Relaxed structures: ZnS

One point defect at a time was put into strained ZnS: S vacancy; Zn vacancy; H interstitial. The perfect cell has 32 atoms. Its lattice was held, and the atoms relaxed.

ZnS (Imm2), under +0.75% of biaxial strain in the (110) plane, relaxed in PBEsol (GPAW):
{"group": "Imm2", "cell": {"a": 3.763, "b": 3.818, "c": 5.399}, "sites": [["S", "2b", 0, 0.5, 0.7513], ["Zn", "2a", 0, 0, 0.9987]]}

A neutral S vacancy in ZnS (Imm2), under +0.75% of biaxial strain in the (110) plane, 32-atom cell, relaxed in PBEsol (GPAW):
{"group": "Fmm2", "cell": {"a": 15.053, "b": 15.27, "c": 10.798}, "sites": [["S", "4a", 0, 0, 0.4977], ["S", "8b", 0.25, 0.25, 0.001], ["S", "8c", 0, 0.2499, 0.4959], ["S", "8d", 0.239, 0, 0.9947], ["S", "16e", 0.1233, 0.1212, 0.7524], ["S", "16e", 0.1256, 0.124, 0.2483], ["Zn", "8c", 0, 0.1252, 0.624], ["Zn", "8c", 0, 0.1322, 0.1274], ["Zn", "8d", 0.0898, 0, 0.8936], ["Zn", "8d", 0.1297, 0, 0.3764], ["Zn", "16e", 0.1267, 0.2479, 0.8704], ["Zn", "16e", 0.2477, 0.1217, 0.6227]]}

A neutral Zn vacancy in ZnS (Imm2), under +0.75% of biaxial strain in the (110) plane, 32-atom cell, spin-polarized, relaxed in PBEsol (GPAW):
{"group": "Fmm2", "cell": {"a": 15.053, "b": 15.27, "c": 10.798}, "sites": [["S", "8c", 0, 0.1219, 0.8785], ["S", "8c", 0, 0.1253, 0.3757], ["S", "8d", 0.1207, 0, 0.123], ["S", "8d", 0.1258, 0, 0.626], ["S", "16e", 0.1246, 0.2496, 0.1257], ["S", "16e", 0.2498, 0.1247, 0.8753], ["Zn", "4a", 0, 0, 0.4997], ["Zn", "8b", 0.25, 0.25, 0.4993], ["Zn", "8c", 0, 0.2467, 0.9962], ["Zn", "8d", 0.246, 0, 0.002], ["Zn", "16e", 0.1218, 0.1252, 0.7521], ["Zn", "16e", 0.1247, 0.1221, 0.2467]]}

A neutral H interstitial in ZnS (Imm2), under +0.75% of biaxial strain in the (110) plane, 32-atom cell, spin-polarized, relaxed in PBEsol (GPAW):
33
Lattice="5.3989 0 -7.5263 -5.3989 0 -7.5263 5.3989 7.6352 0" pbc="T T T"
H 3.45 4.707 -13.171
Zn -0.03 0.047 -11.282
S 1.31 1.956 -11.292
S 6.702 5.767 -11.289
S -1.392 0.04 -9.412
S 4.007 0.04 -9.404
Zn 2.704 1.945 -9.438
S 4.012 3.866 -9.414
Zn 2.674 5.778 -9.408
Zn 8.073 5.778 -9.408
S 1.37 1.907 -7.564
Zn 0.066 3.814 -7.609
S 6.656 5.797 -7.575
Zn 5.369 0.047 -7.534
Zn -0.05 0.064 -7.54
S 6.709 1.956 -7.524
Zn 5.367 3.865 -7.522
S 1.303 5.767 -7.527
S 4.031 0.134 -5.645
Zn -2.757 1.819 -5.645
Zn 2.67 1.995 -5.645
S -1.053 3.373 -5.645
S 4.016 3.868 -5.645
Zn 2.658 5.733 -5.645
Zn 7.878 6.067 -5.645
S 4.014 7.595 -5.645
Zn 5.367 3.865 -3.767
Zn -0.05 0.064 -3.749
S 1.37 1.907 -3.725
Zn 0.066 3.814 -3.681
S 6.656 5.797 -3.714
Zn 2.704 1.945 -1.851
S 4.012 3.866 -1.876
